Relaxed structures: Sr2Fe3O3S2

One point defect at a time was put into Sr2Fe3O3S2: O vacancy (6-fold site); O vacancy (3-fold site); Sr vacancy. The perfect cell has 40 atoms. Its lattice was held, and the atoms relaxed.

Sr2Fe3O3S2 (Pbam), spin-polarized, relaxed in PBEsol:
{"group": "Pbam", "cell": {"a": 7.164, "b": 10.034, "c": 3.91}, "sites": [["Fe", "2b", 0, 0, 0.5], ["Fe", "4g", 0.2398, 0.0698, 0], ["O", "2c", 0, 0.5, 0], ["O", "4h", 0.2496, 0.0896, 0.5], ["S", "4g", 0.0849, 0.8463, 0], ["Sr", "4h", 0.0902, 0.3401, 0.5]]}

A neutral O vacancy (6-fold site) in Sr2Fe3O3S2 (Pbam), 40-atom cell, spin-polarized, relaxed in PBEsol:
{"group": "C2/m", "cell": {"a": 14.329, "b": 7.821, "c": 10.034, "beta": 90.0}, "sites": [["Fe", "4f", 0.25, 0.25, 0.5], ["Fe", "4g", 0, 0.2488, 0], ["Fe", "4i", 0.1185, 0, 0.0664], ["Fe", "4i", 0.1203, 0.5, 0.0725], ["Fe", "4i", 0.1288, 0.5, 0.5653], ["Fe", "4i", 0.1333, 0, 0.5806], ["O", "2d", 0, 0.5, 0.5], ["O", "4i", 0.2489, 0, 0.9992], ["O", "8j", 0.1197, 0.2435, 0.5831], ["O", "8j", 0.1246, 0.2493, 0.0894], ["S", "4i", 0.0426, 0, 0.8412], ["S", "4i", 0.0434, 0.5, 0.8465], ["S", "4i", 0.2057, 0.5, 0.3442], ["S", "4i", 0.2097, 0, 0.3528], ["Sr", "8j", 0.0472, 0.2544, 0.3368], ["Sr", "8j", 0.2052, 0.2518, 0.8407]]}

A neutral O vacancy (3-fold site) in Sr2Fe3O3S2 (Pbam), 40-atom cell, spin-polarized, relaxed in PBEsol:
39
Lattice="0 0 7.8209 7.1645 0 3.9104 0 10.0344 0" pbc="T T T"
Fe 1.671 0.625 1.884
S 2.96 3.454 1.92
S 0.609 8.494 1.901
Fe 1.858 5.731 1.955
Fe 0.055 0.006 3.91
O 1.803 0.914 3.91
Sr 4.211 1.589 3.91
Sr 0.661 3.384 3.91
O 5.341 4.12 3.91
Fe 3.57 5.024 3.91
O 1.789 5.919 3.91
Sr 6.496 6.65 3.91
Sr 2.914 8.454 3.91
O 5.315 9.203 3.91
S 6.633 1.51 5.784
Fe 1.671 0.625 5.937
S 2.96 3.454 5.901
Fe 5.284 4.337 5.87
O 7.148 5.035 5.869
Fe 1.858 5.731 5.866
S 4.185 6.56 5.859
S 0.609 8.494 5.92
Fe 5.445 9.317 5.856
O 3.514 0.026 5.976
Fe 0.134 0.044 7.821
Sr 4.315 1.597 7.821
Sr 0.613 3.491 7.821
O 5.382 4.082 7.821
Fe 3.589 5 7.821
O 1.79 5.906 7.821
Sr 6.526 6.632 7.821
Sr 2.957 8.378 7.821
O 5.428 9.153 7.821
O 3.514 0.026 9.666
Fe 5.284 4.337 9.771
O 7.148 5.035 9.772
S 4.185 6.56 9.782
Fe 5.445 9.317 9.785
S 6.633 1.51 9.858

A neutral Sr vacancy in Sr2Fe3O3S2 (Pbam), 40-atom cell, spin-polarized, relaxed in PBEsol:
39
Lattice="0 0 7.8209 7.1645 0 3.9104 0 10.0344 0" pbc="T T T"
Fe 1.748 0.766 1.94
S 2.96 3.439 1.945
Fe 1.838 5.59 1.931
O 3.599 0.012 1.985
S 0.574 8.546 1.967
Fe 7.156 0.113 3.91
O 1.775 0.925 3.91
Sr 4.256 1.648 3.91
Sr 0.637 3.396 3.91
O 5.317 4.177 3.91
Fe 3.546 4.995 3.91
O 1.825 5.904 3.91
Sr 6.587 6.434 3.91
Sr 2.943 8.425 3.91
O 5.393 9.207 3.91
O 3.599 0.012 5.836
S 6.563 1.601 5.839
Fe 1.748 0.766 5.881
S 2.96 3.439 5.876
Fe 5.364 4.23 5.85
Fe 1.838 5.59 5.89
S 4.183 6.514 5.86
S 0.574 8.546 5.854
Fe 5.45 9.396 5.859
O 7.155 5.057 5.955
Fe 7.148 0.049 7.821
O 1.851 0.734 7.821
Sr 4.214 1.613 7.821
O 5.336 4.093 7.821
Fe 3.503 4.94 7.821
O 1.838 6.019 7.821
Sr 6.501 6.634 7.821
Sr 2.916 8.41 7.821
O 5.36 9.184 7.821
O 7.155 5.057 9.687
S 6.563 1.601 9.803
Fe 5.364 4.23 9.791
S 4.183 6.514 9.781
Fe 5.45 9.396 9.782
